Relaxed structures: AgGaTe2

One point defect at a time was put into AgGaTe2: Ga vacancy; Te-on-Ga antisite; Te vacancy (next to 1 Ag and 3 Ga). The perfect cell has 28 atoms. Its lattice was held, and the atoms relaxed.

AgGaTe2 (R3m), relaxed in r2SCAN+SOC:
{"group": "R3m", "cell": {"a": 4.481, "c": 21.651}, "sites": [["Ag", "3a", 0, 0, 0.9994], ["Ga", "3a", 0, 0, 0.4871], ["Te", "3a", 0, 0, 0.3696], ["Te", "3a", 0, 0, 0.8692]]}

A neutral Ga vacancy in AgGaTe2 (R3m), 28-atom cell, relaxed in r2SCAN:
{"group": "R3", "cell": {"a": 11.845, "c": 21.657}, "sites": [["Ag", "3a", 0, 0, 0.5709], ["Ag", "9b", 0.0486, 0.2432, 0.2347], ["Ag", "9b", 0.1548, 0.708, 0.5717], ["Ga", "9b", 0.0379, 0.2386, 0.727], ["Ga", "9b", 0.1497, 0.7226, 0.0586], ["Te", "3a", 0, 0, 0.4386], ["Te", "3a", 0, 0, 0.961], ["Te", "9b", 0.0489, 0.2471, 0.1044], ["Te", "9b", 0.054, 0.2415, 0.6078], ["Te", "9b", 0.1372, 0.7069, 0.4396], ["Te", "9b", 0.1428, 0.7141, 0.9391]]}

A neutral Ga vacancy in AgGaTe2 (R3m), 28-atom cell, relaxed in PBEsol:
{"group": "R3", "cell": {"a": 11.755, "c": 21.347}, "sites": [["Ag", "3a", 0, 0, 0.8577], ["Ag", "9b", 0.0413, 0.8214, 0.5228], ["Ag", "9b", 0.1387, 0.4246, 0.8614], ["Ga", "9b", 0.055, 0.8149, 0.036], ["Ga", "9b", 0.1333, 0.4276, 0.368], ["Te", "3a", 0, 0, 0.4658], ["Te", "3a", 0, 0, 0.9886], ["Te", "9b", 0.0409, 0.805, 0.6539], ["Te", "9b", 0.0465, 0.8088, 0.1575], ["Te", "9b", 0.1398, 0.4254, 0.9913], ["Te", "9b", 0.1452, 0.425, 0.4892]]}

A neutral Te-on-Ga antisite in AgGaTe2 (R3m), 28-atom cell, relaxed in r2SCAN:
28
Lattice="-4.477 -5.1696 -7.2192 6.7155 -1.2924 -7.2192 2.2385 -6.462 7.2192" pbc="T T T"
Te 1.688 -6.29 -11.668
Te 4.414 -7.647 -8.084
Te 2.274 -3.891 -8.039
Te -0.07 -7.795 -7.873
Ag 2.239 -9.093 -7.284
Ag 0.036 -5.171 -7.27
Ag 4.457 -5.154 -6.999
Te 0.547 -4.958 -4.475
Te 2.169 -8.981 -4.394
Te 4.619 -5.214 -4.254
Te -2.261 -5.561 -3.511
Ga 4.326 -10.306 -3.357
Ga -0.073 -10.417 -3.301
Ga 6.839 -6.669 -3.334
Ga 2.405 -6.474 -3.278
Ga 0.017 -2.591 -3.292
Ga 4.322 -2.643 -3.196
Te 6.685 -6.525 -0.788
Te -0.001 -10.366 -0.737
Te 2.229 -6.525 -0.747
Te -0.011 -2.653 -0.737
Ag -0.099 -7.742 -0.086
Ag -0.013 -0.051 -0.037
Ag 4.462 -7.801 0.086
Ag 2.192 -3.977 0.144
Te -0.076 -7.897 2.8
Te 4.45 -7.78 2.902
Te 2.231 -4.147 2.912

A neutral Te-on-Ga antisite in AgGaTe2 (R3m), 28-atom cell, relaxed in PBEsol:
28
Lattice="-4.4429 -5.1302 -7.1155 6.6644 -1.2826 -7.1155 2.2215 -6.4128 7.1155" pbc="T T T"
Te 1.674 -6.26 -11.542
Te 4.386 -7.597 -7.951
Te 2.257 -3.869 -7.887
Te -0.068 -7.741 -7.724
Ag 2.227 -9.016 -7.169
Ag 0.023 -5.138 -7.179
Ag 4.425 -5.124 -6.909
Te 2.167 -8.934 -4.353
Te 0.566 -4.914 -4.449
Te 4.567 -5.189 -4.207
Te -2.224 -5.492 -3.487
Ga -0.059 -10.334 -3.283
Ga 4.32 -10.257 -3.317
Ga 6.783 -6.606 -3.302
Ga 2.379 -6.454 -3.221
Ga -0.013 -2.578 -3.247
Ga 4.278 -2.642 -3.157
Te -0.003 -10.283 -0.71
Te 2.207 -6.464 -0.683
Te 6.628 -6.467 -0.75
Te -0.011 -2.634 -0.685
Ag -0.097 -7.685 -0.078
Ag -0.014 -0.045 -0.058
Ag 4.426 -7.745 0.074
Ag 2.176 -3.934 0.173
Te -0.074 -7.834 2.732
Te 4.405 -7.727 2.837
Te 2.213 -4.027 2.899

A neutral Te vacancy (next to 1 Ag and 3 Ga) in AgGaTe2 (R3m), 28-atom cell, relaxed in r2SCAN:
{"group": "R3", "cell": {"a": 11.845, "c": 21.657}, "sites": [["Ag", "3a", 0, 0, 0.305], ["Ag", "9b", 0.039, 0.2244, 0.949], ["Ag", "9b", 0.1446, 0.7138, 0.2804], ["Ga", "3a", 0, 0, 0.7745], ["Ga", "9b", 0.051, 0.2366, 0.4393], ["Ga", "9b", 0.1816, 0.7079, 0.7809], ["Te", "3a", 0, 0, 0.6554], ["Te", "9b", 0.0394, 0.2348, 0.8184], ["Te", "9b", 0.0455, 0.2431, 0.3192], ["Te", "9b", 0.1355, 0.7087, 0.6585], ["Te", "9b", 0.1452, 0.7169, 0.1501]]}

A neutral Te vacancy (next to 1 Ag and 3 Ga) in AgGaTe2 (R3m), 28-atom cell, relaxed in PBEsol:
{"group": "R3", "cell": {"a": 11.755, "c": 21.347}, "sites": [["Ag", "3a", 0, 0, 0.4091], ["Ag", "9b", 0.0452, 0.8092, 0.1003], ["Ag", "9b", 0.146, 0.4397, 0.4333], ["Ga", "3a", 0, 0, 0.9389], ["Ga", "9b", 0.0386, 0.8587, 0.5992], ["Ga", "9b", 0.1483, 0.4305, 0.9402], ["Te", "3a", 0, 0, 0.0603], ["Te", "9b", 0.0417, 0.8043, 0.7233], ["Te", "9b", 0.0518, 0.8093, 0.2302], ["Te", "9b", 0.1365, 0.4233, 0.0626], ["Te", "9b", 0.1381, 0.428, 0.5627]]}

A neutral Te vacancy (next to 1 Ag and 3 Ga) in AgGaTe2 (R3m), 28-atom cell, relaxed in r2SCAN+SOC:
{"group": "R3", "cell": {"a": 11.855, "c": 21.651}, "sites": [["Ag", "3a", 0, 0, 0.6955], ["Ag", "9b", 0.0456, 0.8101, 0.3865], ["Ag", "9b", 0.1472, 0.4419, 0.7182], ["Ga", "3a", 0, 0, 0.2252], ["Ga", "9b", 0.0407, 0.8512, 0.8849], ["Ga", "9b", 0.1484, 0.4303, 0.2272], ["Te", "3a", 0, 0, 0.3447], ["Te", "9b", 0.0415, 0.8025, 0.0078], ["Te", "9b", 0.0508, 0.8123, 0.5167], ["Te", "9b", 0.136, 0.4232, 0.3476], ["Te", "9b", 0.1377, 0.4323, 0.8486]]}
